Hexagonal Mn3ZnGe2 from first principles

This crystal was modelled from Mn3SnGe2 (P6/mmm) by replacing Sn by Zn.

How was it computed?
The geometry is from PBEsol (VASP, 500 eV cutoff) under symmetry constraints. Single-point runs followed with the hybrid HSE06 (our DFT code).

Computing times, on virtual CPUs of a shared AMD EPYC server
Method | k-points | One run
PBEsol (VASP) | 8×8×10 | not given
r2SCAN (our DFT code) | 8×8×10 | 85 s on 2 CPUs
HSE06 (our DFT code) | 7×7×8 | 47 s on 8 CPUs
HSE03 (our DFT code) | 7×7×8 | 62 s on 8 CPUs
PBEsol+DMFT (w2dynamics) | 14×12×12 | not given
One run is the wall time to compute the 6-atom cell from scratch, at fixed geometry with those k-points, plus any analysis of its bands, orbitals and charges, which differs between methods. DMFT's k-points and times are for primitive cells, which can have fewer atoms, and one run covers its bands and all the iterations of its loop.

The formation energy's elemental references include antiferromagnetic fcc Mn. The anisotropy is the energy with the spins across an axis, as a mean over such directions, less that with them along it. Here that axis is the crystal's main axis of symmetry. It is the spin-orbit part alone, with no dipolar or shape energy, for a perfectly ordered crystal at 0 K, from the magnetic force theorem on a finer k-mesh than the one listed (in the first method, 15×15×16). In tests on 17 metals, PBEsol gave the measured sign for 16, but came within a factor of two for only 10. HSE06 tends to make a metal's bands too wide and its moments too large, so a GGA is often nearer to measurement. Bulk Mn3ZnGe2 was computed with parallel spins. At its relaxed geometry under PBEsol, the lower of two antiparallel starts ends about 35 meV per magnetic atom higher, and no other order was tried.

Where are the atoms?
The crystal is hexagonal, P6/mmm (No. 191), with a = 5.033 Å, c = 3.946 Å. Its sites are Mn 3f (0, 1/2, 0); Ge 2d (1/3, 2/3, 1/2); Zn 1a (0, 0, 0).

What does the calculation predict?
Formation energy (eV/atom): PBEsol gives 0.027
Spin moment per atom (μB): PBEsol gives 0.80, HSE06 gives 1.45
Volume per atom (Å³): PBEsol gives 14.43
Magnetocrystalline anisotropy (positive for an easy axis), in meV/atom: PBEsol gives −0.164

It has no band gap in PBEsol, and the states at the Fermi level are mainly Mn d. It has none in HSE06 or HSE03 either. In our DFT code, PBEsol gives a magnetocrystalline anisotropy (positive for an easy axis) of −0.188 meV/atom. LDA in our DFT code disagrees on the spin moment per atom, giving 0.00 μB. Dynamical mean-field theory (PBEsol+DMFT in w2dynamics; U = 6 eV and J = 0.76 eV on Mn d) describes the paramagnet at 600 K. Such results depend on U and J. The paramagnet is a metal whose quasiparticles are damped, so its mass enhancement is rough. It has a mass enhancement of 4.3 and unscreened d moments of up to 1.8 μB.

What is known of its stability?
At 0 K, PBEsol in our DFT code finds no imaginary vibration at the zone centre, though LDA in our DFT code finds it unstable, with imaginary vibration at the zone centre (down to 81i cm⁻¹). In PBEsol it is unstable against its elements.